Relaxed structures: Ru2N

Shear strain was applied to Ru2N between [0001] and [1-100]. The strain is the decrease of the right angle between them, in hundredths of a radian. Only the atoms relaxed in the strained cells.

Ru2N (R-3m), relaxed in PW91 (Quantum ESPRESSO):
{"group": "R-3m", "cell": {"a": 2.763, "c": 15.23}, "sites": [["N", "3a", 0, 0, 0], ["Ru", "6c", 0, 0, 0.2403]]}

Ru2N (R-3m), relaxed in rSCAN (VASP):
{"group": "R-3m", "cell": {"a": 2.751, "c": 15.11}, "sites": [["N", "3a", 0, 0, 0], ["Ru", "6c", 0, 0, 0.2404]]}

Ru2N (R-3m), +1.8% shear strain between [0001] and [1-100], relaxed in r2SCAN (VASP):
{"group": "C2/m", "cell": {"a": 4.771, "b": 2.754, "c": 5.257, "beta": 106.57}, "sites": [["N", "2a", 0, 0, 0], ["Ru", "4i", 0.2407, 0, 0.7211]]}

Ru2N (R-3m), +1.8% shear strain between [0001] and [1-100], relaxed in PBE (GPAW):
{"group": "C2/m", "cell": {"a": 4.78, "b": 2.759, "c": 5.294, "beta": 106.48}, "sites": [["N", "2a", 0, 0, 0], ["Ru", "4i", 0.2401, 0, 0.7207]]}

Ru2N (R-3m), +1.8% shear strain between [0001] and [1-100], relaxed in PW91 (Quantum ESPRESSO):
{"group": "C2/m", "cell": {"a": 4.786, "b": 2.763, "c": 5.294, "beta": 106.51}, "sites": [["N", "2a", 0, 0, 0], ["Ru", "4i", 0.2402, 0, 0.7208]]}

Ru2N (R-3m), +1.8% shear strain between [0001] and [1-100], relaxed in rSCAN (VASP):
{"group": "C2/m", "cell": {"a": 4.765, "b": 2.751, "c": 5.254, "beta": 106.56}, "sites": [["N", "2a", 0, 0, 0], ["Ru", "4i", 0.2409, 0, 0.7211]]}

Ru2N (R-3m), +3.6% shear strain between [0001] and [1-100], relaxed in r2SCAN (VASP):
{"group": "C2/m", "cell": {"a": 4.771, "b": 2.754, "c": 5.23, "beta": 105.63}, "sites": [["N", "2a", 0, 0, 0], ["Ru", "4i", 0.2414, 0, 0.721]]}

Ru2N (R-3m), +3.6% shear strain between [0001] and [1-100], relaxed in PBE (GPAW):
{"group": "C2/m", "cell": {"a": 4.78, "b": 2.759, "c": 5.267, "beta": 105.53}, "sites": [["N", "2a", 0, 0, 0], ["Ru", "4i", 0.2402, 0, 0.7206]]}

Ru2N (R-3m), +3.6% shear strain between [0001] and [1-100], relaxed in PW91 (Quantum ESPRESSO):
{"group": "C2/m", "cell": {"a": 4.787, "b": 2.763, "c": 5.267, "beta": 105.56}, "sites": [["N", "2a", 0, 0, 0], ["Ru", "4i", 0.2403, 0, 0.7207]]}

Ru2N (R-3m), +3.6% shear strain between [0001] and [1-100], relaxed in rSCAN (VASP):
{"group": "C2/m", "cell": {"a": 4.766, "b": 2.751, "c": 5.227, "beta": 105.62}, "sites": [["N", "2a", 0, 0, 0], ["Ru", "4i", 0.2417, 0, 0.7211]]}

Ru2N (R-3m), +5.4% shear strain between [0001] and [1-100], relaxed in r2SCAN (VASP):
{"group": "C2/m", "cell": {"a": 4.772, "b": 2.754, "c": 5.204, "beta": 104.68}, "sites": [["N", "2a", 0, 0, 0], ["Ru", "4i", 0.2425, 0, 0.721]]}

Ru2N (R-3m), +5.4% shear strain between [0001] and [1-100], relaxed in PBE (GPAW):
{"group": "C2/m", "cell": {"a": 4.781, "b": 2.759, "c": 5.241, "beta": 104.58}, "sites": [["N", "2a", 0, 0, 0], ["Ru", "4i", 0.2406, 0, 0.7204]]}

Ru2N (R-3m), +5.4% shear strain between [0001] and [1-100], relaxed in PW91 (Quantum ESPRESSO):
{"group": "C2/m", "cell": {"a": 4.787, "b": 2.763, "c": 5.24, "beta": 104.61}, "sites": [["N", "2a", 0, 0, 0], ["Ru", "4i", 0.2407, 0, 0.7206]]}

Ru2N (R-3m), +5.4% shear strain between [0001] and [1-100], relaxed in rSCAN (VASP):
{"group": "C2/m", "cell": {"a": 4.767, "b": 2.751, "c": 5.201, "beta": 104.67}, "sites": [["N", "2a", 0, 0, 0], ["Ru", "4i", 0.243, 0, 0.7211]]}
